Relaxed structures: SrCaI4

In SrCaI4, one I atom in 16 (next to 1 Ca and 2 Sr) was replaced by Br or Te. All runs used one cell of 24 atoms, in which the atoms and the lattice relaxed.

SrCaI4 (P2/m), relaxed in r2SCAN+D3(BJ) (our DFT code):
{"group": "P2/m", "cell": {"a": 7.008, "b": 4.605, "c": 8.018, "beta": 90.16}, "sites": [["Ca", "1f", 0, 0.5, 0.5], ["I", "2m", 0.2506, 0, 0.3449], ["I", "2n", 0.259, 0.5, 0.821], ["Sr", "1a", 0, 0, 0]]}

SrCaI4 (P2/m), relaxed in rVV10 (our DFT code):
{"group": "P2/m", "cell": {"a": 6.896, "b": 4.605, "c": 8.019, "beta": 90.14}, "sites": [["Ca", "1f", 0, 0.5, 0.5], ["I", "2m", 0.2582, 0, 0.3448], ["I", "2n", 0.2677, 0.5, 0.8211], ["Sr", "1a", 0, 0, 0]]}

SrCaI4 (P2/m), relaxed in vdW-DF3-opt1 (Quantum ESPRESSO):
{"group": "P2/m", "cell": {"a": 6.901, "b": 4.544, "c": 7.913, "beta": 90.14}, "sites": [["Ca", "1f", 0, 0.5, 0.5], ["I", "2m", 0.2558, 0, 0.345], ["I", "2n", 0.2649, 0.5, 0.8208], ["Sr", "1a", 0, 0, 0]]}

SrCaI4 (P2/m), relaxed in r2SCAN+D3(BJ)-ATM (our DFT code):
{"group": "P2/m", "cell": {"a": 7.034, "b": 4.611, "c": 8.027, "beta": 90.16}, "sites": [["Ca", "1f", 0, 0.5, 0.5], ["I", "2m", 0.2497, 0, 0.3449], ["I", "2n", 0.2579, 0.5, 0.821], ["Sr", "1a", 0, 0, 0]]}

SrCaI4 (P2/m), relaxed in HSE06+D3(BJ) (our DFT code):
{"group": "P2/m", "cell": {"a": 6.766, "b": 4.533, "c": 7.899, "beta": 90.23}, "sites": [["Ca", "1f", 0, 0.5, 0.5], ["I", "2m", 0.259, 0, 0.3448], ["I", "2n", 0.2685, 0.5, 0.8215], ["Sr", "1a", 0, 0, 0]]}

SrCaI4 (P2/m), relaxed in LDA (SIESTA):
{"group": "P2/m", "cell": {"a": 6.706, "b": 4.465, "c": 7.785, "beta": 90.11}, "sites": [["Ca", "1f", 0, 0.5, 0.5], ["I", "2m", 0.2618, 0, 0.3453], ["I", "2n", 0.2715, 0.5, 0.82], ["Sr", "1a", 0, 0, 0]]}

Br substituting for I (next to 1 Ca and 2 Sr) in SrCaI4 (P2/m), 1 in 16, relaxed in r2SCAN+D3(BJ) (our DFT code):
24
Lattice="-6.9791 0 -8.0029 7.0052 0 -7.9719 6.9922 -9.1884 0.0155" pbc="T T T"
Sr 0.038 -0.004 -15.96
I 5.206 -6.891 -14.519
I 8.775 -9.183 -13.177
I 1.796 -4.602 -13.224
Ca 0.015 -2.313 -11.985
Ca 7.013 -6.891 -11.923
I 5.247 -4.575 -10.725
I -1.745 -0.019 -10.74
I 1.842 -6.891 -9.409
Br 8.541 -6.891 -9.435
I 1.848 -2.3 -9.428
Sr 7.063 -9.149 -8.006
Sr 0.025 -4.59 -7.973
Sr 7.063 -4.634 -8.006
I -1.779 -2.257 -6.58
I 5.213 -2.337 -6.565
I 5.208 -6.891 -6.549
I 8.775 -9.181 -5.221
I 1.769 -4.599 -5.205
Ca 7.005 -6.891 -3.973
Ca 0.002 -2.281 -3.997
I 5.234 -9.172 -2.721
I 5.234 -4.61 -2.721
I 1.835 -2.294 -1.44

Br substituting for I (next to 1 Ca and 2 Sr) in SrCaI4 (P2/m), 1 in 16, relaxed in rVV10 (our DFT code):
24
Lattice="-6.866 0 -8.0067 6.8874 0 -7.9719 6.8767 -9.1909 0.0174" pbc="T T T"
Sr 0.027 -0.004 -15.964
I 5.053 -6.893 -14.52
I 1.814 -4.601 -13.221
I 1.799 0 -13.199
Ca 0.003 -2.316 -11.987
Ca 6.904 -6.893 -11.925
I 5.112 -4.582 -10.722
I -1.765 -0.013 -10.739
I 1.865 -6.893 -9.409
Br 8.478 -6.893 -9.439
I 1.871 -2.307 -9.432
Sr 6.958 -9.148 -8.007
Sr 0.016 -4.592 -7.975
Sr 6.958 -4.638 -8.007
I 5.066 -6.893 -6.555
I -1.811 -2.25 -6.586
I 5.066 -2.345 -6.569
I 8.68 -9.185 -5.214
I 1.788 -4.596 -5.21
Ca 6.885 -6.893 -3.97
Ca -0.008 -2.279 -3.997
I 5.085 -9.168 -2.717
I 5.085 -4.618 -2.717
I 1.861 -2.288 -1.443

Br substituting for I (next to 1 Ca and 2 Sr) in SrCaI4 (P2/m), 1 in 16, relaxed in vdW-DF3-opt1 (Quantum ESPRESSO):
24
Lattice="-6.8716 0 -7.9012 6.8929 0 -7.8667 6.8823 -9.0679 0.0173" pbc="T T T"
Sr 0.028 -0.004 -15.754
I 5.078 -6.801 -14.325
I 8.667 -9.067 -13.006
I 1.8 -4.54 -13.046
Ca 6.906 -6.801 -11.768
Ca 0.007 -2.284 -11.829
I 5.129 -4.519 -10.582
I -1.753 -0.015 -10.599
I 1.848 -6.801 -9.288
Br 8.458 -6.801 -9.315
I 1.855 -2.276 -9.309
Sr 6.957 -9.028 -7.9
Sr 6.957 -4.574 -7.9
Sr 0.018 -4.53 -7.87
I 5.087 -6.801 -6.465
I 5.089 -2.312 -6.479
I -1.794 -2.222 -6.496
I 8.671 -9.062 -5.145
I 1.774 -4.535 -5.14
Ca 6.892 -6.801 -3.919
Ca -0.004 -2.25 -3.945
I 5.11 -9.05 -2.685
I 5.11 -4.552 -2.685
I 1.844 -2.258 -1.425

Br substituting for I (next to 1 Ca and 2 Sr) in SrCaI4 (P2/m), 1 in 16, relaxed in r2SCAN+D3(BJ)-ATM (our DFT code):
24
Lattice="-7.0062 0 -8.0127 7.0327 0 -7.9819 7.0195 -9.1998 0.0154" pbc="T T T"
I 5.237 -6.9 -14.538
I 8.804 -9.194 -13.192
I 1.796 -4.608 -13.242
Ca 0.017 -2.315 -12
Ca 7.039 -6.9 -11.938
I -1.747 -0.02 -10.756
I 5.273 -4.579 -10.74
I 1.844 -6.9 -9.422
Br 8.56 -6.9 -9.446
I 1.848 -2.3 -9.439
Sr 7.085 -9.16 -8.016
Sr 0.029 -4.596 -7.983
Sr 7.085 -4.639 -8.016
Sr -6.991 -0.004 -7.998
I 5.234 -6.9 -6.555
I -1.778 -2.263 -6.587
I 5.242 -2.337 -6.572
I 8.802 -9.192 -5.229
I 1.771 -4.606 -5.21
Ca 7.034 -6.9 -3.978
Ca 0.004 -2.285 -4.002
I 5.265 -9.185 -2.725
I 5.265 -4.615 -2.725
I 1.835 -2.299 -1.442

Br substituting for I (next to 1 Ca and 2 Sr) in SrCaI4 (P2/m), 1 in 16, relaxed in HSE06+D3(BJ) (our DFT code):
24
Lattice="-6.7231 0 -7.8837 6.7578 0 -7.8614 6.7404 -9.0518 0.0112" pbc="T T T"
Sr 0.037 -0.004 -15.731
I 4.956 -6.789 -14.316
I 1.795 -4.529 -13.023
I 1.777 -0.005 -13.01
Ca 6.782 -6.789 -11.759
Ca 0.004 -2.283 -11.811
I 5.016 -4.517 -10.565
I -1.724 -0.009 -10.577
I 1.84 -6.789 -9.267
Br 8.34 -6.789 -9.306
I 1.846 -2.279 -9.296
Sr 6.839 -9.009 -7.896
Sr 6.839 -4.569 -7.896
Sr 0.019 -4.522 -7.858
I 4.97 -6.789 -6.471
I 4.965 -2.316 -6.486
I -1.776 -2.21 -6.497
I 8.519 -9.049 -5.139
I 1.76 -4.521 -5.137
Ca 6.752 -6.789 -3.917
Ca -0.013 -2.243 -3.938
I 4.975 -9.025 -2.68
I 4.975 -4.552 -2.68
I 1.828 -2.247 -1.424

Br substituting for I (next to 1 Ca and 2 Sr) in SrCaI4 (P2/m), 1 in 16, relaxed in LDA (SIESTA):
24
Lattice="-6.6741 0 -7.7776 6.6859 0 -7.7359 6.68 -8.9153 0.0209" pbc="T T T"
Sr 0.01 -0.004 -15.5
I 4.871 -6.687 -14.079
I 1.781 -4.458 -12.819
I 1.759 -0.006 -12.813
Ca 6.699 -6.687 -11.577
Ca -0.016 -2.247 -11.637
I 4.938 -4.45 -10.397
I -1.742 -0.008 -10.418
Br 8.269 -6.687 -9.181
I 1.837 -2.25 -9.173
I 1.828 -6.687 -9.14
Sr 6.774 -8.874 -7.769
Sr 6.774 -4.499 -7.769
Sr 0.005 -4.454 -7.743
I 4.902 -6.687 -6.361
I 4.89 -2.286 -6.376
I -1.79 -2.172 -6.397
I 1.754 -4.452 -5.057
I 1.775 0.001 -5.062
Ca 6.685 -6.687 -3.85
Ca -0.022 -2.211 -3.881
I 4.908 -8.891 -2.638
I 4.908 -4.482 -2.638
I 1.831 -2.207 -1.416

Te substituting for I (next to 1 Ca and 2 Sr) in SrCaI4 (P2/m), 1 in 16, spin-polarized, relaxed in r2SCAN+D3(BJ) (our DFT code):
24
Lattice="-6.8901 0 -8.0833 6.9292 0 -8.0639 6.9097 -9.2636 0.0097" pbc="T T T"
I 5.1 -6.948 -14.716
I 1.773 -0.038 -13.43
I 1.781 -4.618 -13.29
Ca 7.008 -6.948 -12.195
Ca 0.011 -2.299 -12.094
I 5.263 -9.209 -10.807
I 5.263 -4.687 -10.807
I 1.793 -6.948 -9.518
Te 8.642 -6.948 -9.525
I 1.827 -2.377 -9.532
Sr 13.795 -9.255 -8.077
Sr -0.024 -4.641 -8.096
Sr 7.004 -4.57 -8.009
Sr 0.095 -0.062 -8.019
I 5.181 -6.948 -6.659
I -1.794 -2.329 -6.61
I 5.116 -2.303 -6.6
I 1.754 -4.593 -5.357
I 1.762 -0.014 -5.217
Ca 6.903 -6.948 -4.03
Ca -0.008 -2.332 -4.021
I 5.122 -9.249 -2.786
I 5.122 -4.647 -2.786
I 1.807 -2.255 -1.459

Te substituting for I (next to 1 Ca and 2 Sr) in SrCaI4 (P2/m), 1 in 16, spin-polarized, relaxed in rVV10 (our DFT code):
24
Lattice="-6.7725 0 -8.0854 6.8068 0 -8.0626 6.7897 -9.2689 0.0114" pbc="T T T"
I 4.946 -6.952 -14.703
I 1.782 -0.042 -13.43
I 1.798 -4.619 -13.283
Ca 6.892 -6.952 -12.171
Ca -0.005 -2.304 -12.098
I 5.114 -9.217 -10.802
I 5.114 -4.686 -10.802
I 1.815 -6.952 -9.513
Te 8.59 -6.952 -9.53
I 1.846 -2.387 -9.54
Sr 13.545 -9.259 -8.07
Sr -0.035 -4.644 -8.093
Sr 6.904 -4.589 -8.019
Sr 0.114 -0.046 -8.03
I 5.034 -6.952 -6.661
I -1.819 -2.312 -6.623
I 4.971 -2.322 -6.612
I 1.764 -4.592 -5.356
I 1.781 -0.015 -5.209
Ca 6.783 -6.952 -4.028
Ca -0.022 -2.33 -4.024
I 4.968 -9.24 -2.781
I 4.968 -4.663 -2.781
I 1.829 -2.247 -1.466

Te substituting for I (next to 1 Ca and 2 Sr) in SrCaI4 (P2/m), 1 in 16, spin-polarized, relaxed in r2SCAN+D3(BJ)-ATM (our DFT code):
24
Lattice="-6.9172 0 -8.0951 6.9596 0 -8.0784 6.9384 -9.2756 0.0083" pbc="T T T"
I 5.132 -6.957 -14.745
I 1.776 -0.038 -13.452
I 1.785 -4.623 -13.31
Ca 7.036 -6.957 -12.22
Ca 0.014 -2.301 -12.114
I 5.295 -9.22 -10.825
I 5.295 -4.693 -10.825
I 1.794 -6.957 -9.533
Te 8.665 -6.957 -9.548
I 1.828 -2.377 -9.547
Sr 13.855 -9.268 -8.094
Sr -0.022 -4.645 -8.11
Sr 7.034 -4.577 -8.021
Sr 0.096 -0.061 -8.03
I 5.213 -6.957 -6.668
I -1.791 -2.332 -6.62
I 5.148 -2.306 -6.612
I 1.755 -4.6 -5.366
I 1.763 -0.015 -5.223
Ca 6.933 -6.957 -4.037
Ca -0.007 -2.337 -4.027
I 5.153 -9.263 -2.792
I 5.153 -4.651 -2.792
I 1.807 -2.26 -1.46

Te substituting for I (next to 1 Ca and 2 Sr) in SrCaI4 (P2/m), 1 in 16, spin-polarized, relaxed in HSE06+D3(BJ) (our DFT code):
24
Lattice="-6.6409 0 -7.9672 6.6969 0 -7.9638 6.6689 -9.1164 0.0017" pbc="T T T"
I 4.86 -6.837 -14.541
I 1.768 -0.039 -13.258
I 1.791 -4.539 -13.09
Ca 6.763 -6.837 -12.053
Ca 0.009 -2.259 -11.928
I 5.046 -9.054 -10.65
I 5.046 -4.621 -10.65
I 1.798 -6.837 -9.382
Te 8.436 -6.837 -9.435
I 1.836 -2.347 -9.409
Sr 13.313 -9.11 -7.989
Sr -0.025 -4.565 -7.992
Sr 6.804 -4.503 -7.905
Sr 0.135 -0.055 -7.906
I 4.964 -6.837 -6.586
I -1.779 -2.278 -6.532
I 4.89 -2.281 -6.531
I 1.74 -4.52 -5.293
I 1.763 -0.02 -5.125
Ca 6.665 -6.837 -3.98
Ca -0.019 -2.3 -3.962
I 4.879 -9.094 -2.755
I 4.879 -4.581 -2.755
I 1.808 -2.211 -1.444

Te substituting for I (next to 1 Ca and 2 Sr) in SrCaI4 (P2/m), 1 in 16, spin-polarized, relaxed in LDA (SIESTA):
24
Lattice="-6.5685 0 -7.8598 6.6133 0 -7.8474 6.5909 -8.9621 0.0062" pbc="T T T"
I 4.774 -6.722 -14.304
I 1.749 -0.047 -13.064
I 1.787 -4.46 -12.891
Ca 6.679 -6.722 -11.846
Ca -0.014 -2.225 -11.77
I 4.945 -8.906 -10.492
I 4.945 -4.537 -10.492
Te 8.412 -6.722 -9.341
I 1.822 -2.307 -9.3
I 1.789 -6.722 -9.244
Sr -0.04 -4.48 -7.874
Sr 6.551 -0.001 -7.868
Sr 6.746 -4.471 -7.805
Sr 0.155 -0.01 -7.812
I 4.874 -6.722 -6.464
I -1.782 -2.201 -6.45
I 4.809 -2.28 -6.444
I 1.727 -4.434 -5.211
I 1.765 -0.021 -5.038
Ca 6.59 -6.722 -3.911
Ca -0.036 -2.256 -3.916
I 4.79 -8.93 -2.714
I 4.79 -4.513 -2.714
I 1.8 -2.174 -1.447
